Crystal record: In2SnTe (I-42d)

The starting structure is a calculated one from the Alexandria database (agm002840763).

How was it computed?
Our DFT code relaxed the cell in r2SCAN, with our DFT code's soft PAW datasets, plane waves to 500 eV, Gaussian smearing of 0.02 eV. That geometry also served for the hybrid HSE06 (our DFT code). A copy was also relaxed with PBEsol (our DFT code).

Computing times, on virtual CPUs of a shared AMD EPYC server
Method | k-points | One run
r2SCAN (our DFT code) | 5×5×5 | 73 s on 1 CPU
r2SCAN (VASP) | 5×5×5 | not given
PBEsol (our DFT code) | 5×5×5 | 45 s on 1 CPU
MS2 (VASP) | 5×5×5 | not given
OFR2 (VASP) | 5×5×5 | not given
HSE06 (our DFT code) | 3×3×3 | 84 s on 2 CPUs
revM06 (VASP) | 3×3×3 | not given
One run is the wall time to compute the 8-atom cell from scratch, at fixed geometry with those k-points, plus any analysis of its bands, orbitals and charges, which differs between methods. Semilocal runs correct the energies, forces and stresses of HSE06 (our DFT code) for a coarse k-mesh, and a single run's time leaves them out.

Spin-orbit coupling is left out of the properties listed below, though the crystal holds Te. The HSE06 k-mesh is coarse, which can put its gap about 0.1 eV off.

Where are the atoms?
The crystal is tetragonal (I-42d). Its primitive cell in POSCAR format:
In2SnTe
1.0
-3.3032 3.3032 6.6987
3.3032 -3.3032 6.6987
3.3032 3.3032 -6.6987
In Sn Te
4 2 2
Direct
0.6457 0.625 0.5207
0.375 0.8957 0.0207
0.1043 0.125 0.4793
0.875 0.3543 0.9793
0.75 0.25 0.5
0 0 0
0.25 0.75 0.5
0.5 0.5 0

What does the calculation predict?
Property | Method and value
Band gap (eV) | r2SCAN gives 0.03, HSE06 gives 0.25, PBEsol gives 0.00
Formation energy (eV/atom) | r2SCAN gives −0.236, PBEsol gives −0.097
Volume per atom (Å³) | r2SCAN gives 36.55, PBEsol gives 35.87
Bulk modulus (GPa) | PBEsol gives 36
Shear modulus (GPa) | PBEsol gives 16
Debye temperature from elasticity (K) | PBEsol gives 170

The r2SCAN gap is so narrow that the bands may be crossed or inverted. revM06 typically makes a semiconductor's gap 1.3 eV too wide. The hybrid revM06 in the program VASP disagrees on the band gap, giving 1.51 eV. The machine-learned potential SevenNet-l3i5 disagrees on the Debye temperature from elasticity, giving 107 K.

What is known of its stability?
At 0 K, PBEsol finds no imaginary vibration at the zone centre.